Relaxed structures: PtCoGeSi

A uniaxial stress strained PtCoGeSi along [100]. Positive strain is tensile. Indices refer to the conventional cell of the ordered crystal (Pmc21). The atoms and the rest of the lattice relaxed, so that the only stress is the imposed one.

PtCoGeSi (Pmc21), -1.5% uniaxial strain along [100], relaxed in PBE (GPAW):
{"group": "Pmc2_1", "cell": {"a": 3.424, "b": 6.159, "c": 5.409}, "sites": [["Co", "2b", 0.5, 0.4575, 0.4983], ["Ge", "2b", 0.5, 0.1927, 0.8215], ["Pt", "2a", 0, 0.0743, 0.4857], ["Si", "2a", 0, 0.3625, 0.1945]]}

PtCoGeSi (Pmc21), -3% uniaxial strain along [100], relaxed in PBE (GPAW):
{"group": "Pmc2_1", "cell": {"a": 3.372, "b": 6.186, "c": 5.448}, "sites": [["Co", "2b", 0.5, 0.4568, 0.4987], ["Ge", "2b", 0.5, 0.195, 0.8213], ["Pt", "2a", 0, 0.0742, 0.4854], ["Si", "2a", 0, 0.3599, 0.1946]]}

PtCoGeSi (Pmc21), -4.5% uniaxial strain along [100], relaxed in PBE (GPAW):
{"group": "Pmc2_1", "cell": {"a": 3.319, "b": 6.216, "c": 5.487}, "sites": [["Co", "2b", 0.5, 0.4562, 0.4991], ["Ge", "2b", 0.5, 0.1974, 0.8211], ["Pt", "2a", 0, 0.074, 0.4849], ["Si", "2a", 0, 0.3575, 0.1949]]}

PtCoGeSi (Pmc21), -4.5% uniaxial strain along [100], other dimensions held, relaxed in PBE (GPAW):
{"group": "Pmc2_1", "cell": {"a": 3.319, "b": 6.131, "c": 5.373}, "sites": [["Co", "2b", 0.5, 0.4541, 0.4966], ["Ge", "2b", 0.5, 0.1973, 0.8235], ["Pt", "2a", 0, 0.0733, 0.4875], ["Si", "2a", 0, 0.3589, 0.1925]]}
